Computed properties of LiBaAs (P4/nmm)

The starting structure is a calculated one from the Alexandria database (agm003201776).

How was it computed?
The geometry is from HSE06 (VASP, 520 eV cutoff) under symmetry constraints. Single-point runs followed with MS2 (GPAW). Values from r2SCAN (VASP) and the machine-learned potential SevenNet-l3i5 follow a separate relaxation.

Computing times, on virtual CPUs of a shared AMD EPYC server
Method | k-points | One run
HSE06 (VASP) | 5×5×3 | not given
r2SCAN (VASP) | 6×6×4 | not given
MS2 (GPAW) | 6×6×4 | 2.3 min on 2 CPUs
HSE03 (VASP) | 3×3×2 | not given
SevenNet-l3i5 | n/a | under 1 s on 1 CPU
One run is the wall time to compute the 6-atom cell from scratch, at fixed geometry with those k-points, plus any analysis of its bands, orbitals and charges, which differs between methods. Semilocal runs correct the energies, forces and stresses of HSE06 (VASP) for a coarse k-mesh, and a single run's time leaves them out.

Where are the atoms?
The crystal is tetragonal, P4/nmm (No. 129, origin choice 1), with a = 4.654 Å, c = 7.249 Å. Its sites are Li 2a (0, 0, 0); As 2c (0, 1/2, 0.205); Ba 2c (1/2, 0, 0.315).

What does the calculation predict?
Property | Method and value
Band gap (eV) | HSE06 gives 0.83, r2SCAN gives 0.56, MS2 gives 0.40
Formation energy (eV/atom) | HSE06 gives −1.141, r2SCAN gives −1.194, SevenNet-l3i5 gives −1.000
Volume per atom (Å³) | HSE06 gives 26.17, r2SCAN gives 26.33, SevenNet-l3i5 gives 27.11
Bulk modulus (GPa) | SevenNet-l3i5 gives 26
Harmonic-mean hole mass (m_e) | r2SCAN gives 0.26
Shear modulus (GPa) | SevenNet-l3i5 gives 15
Debye temperature from elasticity (K) | SevenNet-l3i5 gives 203
Highest TO phonon at Γ (cm⁻¹) | SevenNet-l3i5 gives 273

In HSE06 the gap is direct. PBEsol in the program VASP disagrees on the highest TO phonon at Γ, giving 367 cm⁻¹. vdW-DF3-opt1 typically makes a semiconductor's gap 1.2 eV too narrow. VdW-DF3-opt1 in the program Quantum ESPRESSO disagrees on the band gap, giving 0.13 eV.

What is known of its stability?
At 0 K, PBEsol in the program VASP finds no imaginary vibration at the zone centre.